Monoclinic Li4SiCO6 from first principles

The starting structure is that of K2CO3 (C2/c), with K replaced by Li and half of the C replaced by Si in one ordered arrangement.

How was it computed?
PBE: plane-wave DFT (Quantum ESPRESSO), gave the structure
HSE03: hybrid DFT (VASP), at the PBE geometry
MACE-MPA-0: machine-learned potential, relaxed for itself

Computing times, on virtual CPUs of a shared server
Method | k-points | One run
PBE (Quantum ESPRESSO) | 5×5×5 | 3.3 min on 2 CPUs
LAK (VASP) | 5×5×5 | not given
HSE03 (VASP) | 3×3×3 | not given
MACE-MPA-0 | n/a | under 1 s on 1 CPU
One run is the wall time to compute the 12-atom cell from scratch, at fixed geometry with those k-points, plus any analysis of its bands, orbitals and charges, which differs between methods.

A machine-learned potential finds that this structure, once disturbed, distorts and gains at least 88 meV per atom. The formation energy's elemental references include diamond-cubic C.

What does the calculation predict?
Band gap (eV): PBE gives 3.73, HSE03 gives 5.26
Formation energy (eV/atom): PBE gives −2.030, MACE-MPA-0 gives −2.150
Volume per atom (Å³): PBE gives 10.63, MACE-MPA-0 gives 10.63
Harmonic-mean electron mass (m_e): PBE gives 0.681

In PBE the gap is direct; the valence edge is mainly O p.

What is known of its stability?
At 0 K, MACE-MPA-0 finds it unstable, with imaginary vibration at the zone centre (down to 147i cm⁻¹).

Where are the atoms?
The crystal is monoclinic (C2). Its primitive cell in POSCAR format:
Li4SiCO6
1.0
2.7734 -4.6958 -0.2163
2.7734 4.6958 -0.2163
-1.7801 0 5.0384
Li C O Si
4 1 6 1
Direct
0.4206 0.5794 0.5
0.7327 0.2673 0
0.8229 0.8205 0.184
0.1795 0.1771 0.816
0.2658 0.7342 0
0.7151 0.4992 0.3178
0.8662 0.1338 0.5
0.1276 0.8724 0
0.1787 0.5077 0.0835
0.5008 0.2849 0.6822
0.4923 0.8213 0.9165
0.6977 0.3023 0.5

Li has 4 O at 1.91 to 2.21 Å; Si has 3 O at 1.58 Å; C has 3 O at 1.30 to 1.31 Å.